AuInTe2 (P21)

The starting structure is a calculated one from the Alexandria database (agm003082750).

How was it computed?
The geometry is from PBEsol (our DFT code, 420 eV cutoff) under symmetry constraints. Single-point runs followed with the hybrid HSE06 (VASP) and r2SCAN (VASP). Values from the machine-learned potential PET-MAD-S 1.6+D3(BJ) follow a separate relaxation.

Computing times, on virtual CPUs of a shared Intel Xeon server
Method | k-points | One run
PBEsol (our DFT code) | 4×6×3 | 96 s on 1 CPU
r2SCAN (VASP) | 4×6×3 | not given
HSE06 (VASP) | 2×3×2 | not given
PET-MAD-S 1.6+D3(BJ) | n/a | under 1 s on 1 CPU
One run is the wall time to compute the 8-atom cell from scratch, at fixed geometry with those k-points, plus any analysis of its bands, orbitals and charges, which differs between methods.

Spin-orbit coupling is left out of the properties listed below, though the crystal holds Te.

Where are the atoms?
data_AuInTe2
_symmetry_space_group_name_H-M 'P21'
_symmetry_Int_Tables_number 4
_cell_length_a 6.612
_cell_length_b 4.45
_cell_length_c 7.743
_cell_angle_alpha 90
_cell_angle_beta 90.27
_cell_angle_gamma 90
loop_
_atom_site_label
_atom_site_fract_x
_atom_site_fract_y
_atom_site_fract_z
In1 0.0537 0.7163 0.2707
Te1 0.7171 0.4234 0.4359
Te2 0.2873 0.2401 0.1133
Au1 0.7032 0.0258 0.1839

What does the calculation predict?
Property | Method and value
Band gap (eV) | PBEsol gives 0.26, HSE06 gives 0.71, r2SCAN gives 0.47
Formation energy (eV/atom) | PBEsol gives −0.132, PET-MAD-S 1.6+D3(BJ) gives −0.238
Volume per atom (Å³) | PBEsol gives 28.48, PET-MAD-S 1.6+D3(BJ) gives 28.85
Bulk modulus (GPa) | PBEsol gives 41, PET-MAD-S 1.6+D3(BJ) gives 41
Harmonic-mean electron mass (m_e) | r2SCAN gives 0.295
Harmonic-mean hole mass (m_e) | r2SCAN gives 0.41

What is known of its stability?
At 0 K, PBEsol finds no imaginary vibration at the zone centre.